Relaxed structures: NbRh

In NbRh, every Rh atom was replaced by Ag, Cd, Ir or Hg. Each began in the structure of NbRh, and the atoms and the lattice relaxed within its symmetry.

NbRh (Pmma), unstable to distortion according to a learned potential, relaxed in PBE (CP2K):
{"group": "Pmma", "cell": {"a": 4.592, "b": 2.845, "c": 4.935}, "sites": [["Nb", "2e", 0.25, 0, 0.805], ["Rh", "2f", 0.25, 0.5, 0.3131]]}

NbAg (Pmma), unstable to distortion according to a learned potential, relaxed in PBEsol (Quantum ESPRESSO):
{"group": "Pmma", "cell": {"a": 4.711, "b": 2.736, "c": 5.235}, "sites": [["Ag", "2f", 0.25, 0.5, 0.3529], ["Nb", "2e", 0.25, 0, 0.8503]]}

NbAg (Pmma), unstable to distortion according to a learned potential, relaxed in PBE (CP2K):
{"group": "Pmma", "cell": {"a": 4.791, "b": 2.78, "c": 5.347}, "sites": [["Ag", "2f", 0.25, 0.5, 0.3548], ["Nb", "2e", 0.25, 0, 0.8537]]}

NbCd (Pmma), unstable to distortion according to a learned potential, relaxed in PBEsol (Quantum ESPRESSO):
{"group": "Pmma", "cell": {"a": 4.816, "b": 2.852, "c": 5.363}, "sites": [["Cd", "2f", 0.25, 0.5, 0.361], ["Nb", "2e", 0.25, 0, 0.8762]]}

NbCd (Pmma), unstable to distortion according to a learned potential, relaxed in PBE (CP2K):
{"group": "Pmma", "cell": {"a": 4.91, "b": 2.891, "c": 5.502}, "sites": [["Cd", "2f", 0.25, 0.5, 0.3626], ["Nb", "2e", 0.25, 0, 0.8799]]}

NbIr (Pmma), unstable to distortion according to a learned potential, relaxed in r2SCAN (VASP):
{"group": "Pmma", "cell": {"a": 4.61, "b": 2.829, "c": 4.898}, "sites": [["Ir", "2f", 0.25, 0.5, 0.3118], ["Nb", "2e", 0.25, 0, 0.8038]]}

NbHg (Pmma), unstable to distortion according to a learned potential, relaxed in PBEsol (Quantum ESPRESSO):
{"group": "Pmma", "cell": {"a": 4.781, "b": 2.973, "c": 5.186}, "sites": [["Hg", "2f", 0.25, 0.5, 0.3402], ["Nb", "2e", 0.25, 0, 0.8501]]}

NbHg (Pmma), unstable to distortion according to a learned potential, relaxed in PBE (CP2K):
{"group": "Pmma", "cell": {"a": 4.867, "b": 3.021, "c": 5.307}, "sites": [["Hg", "2f", 0.25, 0.5, 0.3409], ["Nb", "2e", 0.25, 0, 0.8531]]}

NbHg (Pmma), held on the lattice of NbRh, relaxed in r2SCAN (VASP):
{"group": "Pmma", "cell": {"a": 4.577, "b": 2.812, "c": 4.889}, "sites": [["Hg", "2f", 0.25, 0.5, 0.3408], ["Nb", "2e", 0.25, 0, 0.8454]]}

NbHg (Pmma), held on the lattice of NbRh, relaxed in PBEsol (Quantum ESPRESSO):
{"group": "Pmma", "cell": {"a": 4.526, "b": 2.799, "c": 4.858}, "sites": [["Hg", "2f", 0.25, 0.5, 0.3394], ["Nb", "2e", 0.25, 0, 0.8438]]}

NbHg (Pmma), held on the lattice of NbRh, relaxed in PBE (CP2K):
{"group": "Pmma", "cell": {"a": 4.592, "b": 2.845, "c": 4.935}, "sites": [["Hg", "2f", 0.25, 0.5, 0.3398], ["Nb", "2e", 0.25, 0, 0.845]]}
